Relaxed structures: NbN

One point defect at a time was put into NbN: N vacancy; Nb vacancy; O interstitial. The perfect cell has 36 atoms. Its lattice was held, and the atoms relaxed.

A neutral N vacancy in NbN (P-6m2), 36-atom cell, relaxed in r2SCAN:
{"group": "R3m", "cell": {"a": 8.858, "c": 17.26}, "sites": [["N", "3a", 0, 0, 0.1112], ["N", "3a", 0, 0, 0.2777], ["N", "3a", 0, 0, 0.4442], ["N", "3a", 0, 0, 0.6105], ["N", "3a", 0, 0, 0.9452], ["N", "18c", 0.0004, 0.3337, 0.9444], ["N", "18c", 0.0014, 0.3347, 0.4444], ["Nb", "9b", 0.1102, 0.5551, 0.5288], ["Nb", "9b", 0.1103, 0.5552, 0.0278], ["Nb", "9b", 0.1105, 0.5553, 0.3603], ["Nb", "9b", 0.1105, 0.5553, 0.1943], ["Nb", "9b", 0.1108, 0.5554, 0.6947], ["Nb", "9b", 0.1109, 0.5554, 0.8609]]}

A neutral Nb vacancy in NbN (P-6m2), 36-atom cell, relaxed in r2SCAN:
{"group": "R3m", "cell": {"a": 8.858, "c": 17.26}, "sites": [["N", "9b", 0.2145, 0.4291, 0.7244], ["N", "9b", 0.2149, 0.4299, 0.5534], ["N", "9b", 0.2216, 0.4433, 0.2242], ["N", "9b", 0.2216, 0.4433, 0.3891], ["N", "9b", 0.222, 0.444, 0.0542], ["N", "9b", 0.2221, 0.4443, 0.8882], ["Nb", "3a", 0, 0, 0.1294], ["Nb", "3a", 0, 0, 0.3035], ["Nb", "3a", 0, 0, 0.4722], ["Nb", "3a", 0, 0, 0.6408], ["Nb", "3a", 0, 0, 0.8144], ["Nb", "18c", 0, 0.3347, 0.1389], ["Nb", "18c", 0.0045, 0.3343, 0.6389]]}

A neutral O interstitial in NbN (P-6m2), 36-atom cell, relaxed in r2SCAN:
{"group": "R3m", "cell": {"a": 8.858, "c": 17.26}, "sites": [["N", "9b", 0.0975, 0.5487, 0.6716], ["N", "9b", 0.0976, 0.5488, 0.4967], ["N", "9b", 0.1097, 0.2194, 0.6684], ["N", "9b", 0.1099, 0.2197, 0.5011], ["N", "9b", 0.1105, 0.2209, 0.3346], ["N", "9b", 0.1106, 0.2211, 0.1679], ["Nb", "9b", 0.2126, 0.4252, 0.5844], ["Nb", "9b", 0.2208, 0.1104, 0.4181], ["Nb", "9b", 0.2209, 0.1105, 0.0835], ["Nb", "9b", 0.2212, 0.1106, 0.251], ["Nb", "9b", 0.222, 0.444, 0.2515], ["Nb", "9b", 0.222, 0.111, 0.7517], ["O", "3a", 0, 0, 0.9172]]}

A neutral O interstitial in NbN (P-6m2), 36-atom cell, relaxed in PBEsol:
{"group": "R3m", "cell": {"a": 8.806, "c": 17.136}, "sites": [["N", "9b", 0.0978, 0.5489, 0.6713], ["N", "9b", 0.0979, 0.5489, 0.4969], ["N", "9b", 0.1094, 0.2189, 0.6687], ["N", "9b", 0.1097, 0.2193, 0.5009], ["N", "9b", 0.1105, 0.2211, 0.3347], ["N", "9b", 0.1106, 0.2212, 0.1677], ["Nb", "9b", 0.2125, 0.425, 0.5844], ["Nb", "9b", 0.2207, 0.1104, 0.4181], ["Nb", "9b", 0.2208, 0.1104, 0.0834], ["Nb", "9b", 0.2213, 0.1107, 0.2509], ["Nb", "9b", 0.222, 0.4439, 0.2515], ["Nb", "9b", 0.2221, 0.111, 0.7519], ["O", "3a", 0, 0, 0.9171]]}
